Relaxed structures: GeSe

In GeSe, every Se atom was replaced by S or Te. Each began in the structure of GeSe, and the atoms and the lattice relaxed within its symmetry.

GeS (Fm-3m), held on the lattice of GeSe, relaxed in PBEsol (GPAW):
{"group": "Fm-3m", "cell": {"a": 5.555}, "sites": [["Ge", "4a", 0, 0, 0], ["S", "4b", 0, 0, 0.5]]}
